Crystal record: MgZn2Al3Sb3Te3 (Cm)

This crystal was modelled from ZnAlSbTe (R3m) by replacing 33.3% of the Zn by Mg in an ordered pattern.

How was it computed?
The geometry is from PBEsol (VASP, 450 eV cutoff) under symmetry constraints. Values from the hybrid HSE06 (VASP) and the machine-learned potential PET-OMat-S+D3(BJ) follow a separate relaxation.

Computing times, on virtual CPUs of a shared Intel Xeon server
Method | k-points | One run
PBEsol (VASP) | 4×4×4 | not given
r2SCAN (GPAW) | 4×4×4 | 8.4 min on 8 CPUs
SCAN+rVV10 (VASP) | 4×4×4 | not given
HSE06 (VASP) | 2×2×2 | not given
PET-OMat-S+D3(BJ) | n/a | under 1 s on 1 CPU
One run is the wall time to compute the 12-atom cell from scratch, at fixed geometry with those k-points, plus any analysis of its bands, orbitals and charges, which differs between methods. Semilocal runs correct the energies, forces and stresses of HSE06 (VASP) for a coarse k-mesh, and a single run's time leaves them out.

Spin-orbit coupling is left out of the properties listed below, though the crystal holds Sb and Te. The HSE06 k-mesh is coarse, which can put its gap about 0.05 eV off.

Where are the atoms?
The crystal is monoclinic (Cm). Its primitive cell in extended XYZ format, in Å:
12
Lattice="0 2.5203 -7.1446 0 -7.5621 -0.0004 -6.5536 3.781 0.0002" pbc="T T T"
Al 0 -2.497 -3.511
Al -4.347 -2.524 -3.511
Al -2.206 1.257 -3.511
Mg 0 -5.054 -7.084
Zn -4.38 -0.004 -0.019
Zn -2.173 -3.785 -0.019
Sb 0 0.022 -2.706
Sb -4.383 -0.001 -2.631
Sb -2.171 -3.782 -2.631
Te -4.259 -2.577 -6.181
Te -2.294 1.204 -6.18
Te 0 -2.425 -6.176

What does the calculation predict?
Method | Band gap (eV) | Formation energy (eV/atom) | Volume per atom (Å³) | Mean static permittivity
PBEsol | 1.38 | −0.304 | 29.51 | 11.9
HSE06 | 2.18 | −0.497 | 29.91 | n/a
PET-OMat-S+D3(BJ) | n/a | −0.271 | 29.42 | n/a

In PBEsol the gap is direct in this ordered cell; the valence edge is mainly Sb p and Te p; the conduction edge is mainly Zn s, Te s and Sb s. The hybrid DD-RSH-CAM in the program VASP has no result, as it needs a permittivity, and no sound one was reached.

What is known of its stability?
At 0 K, PBEsol finds no imaginary vibration at the zone centre.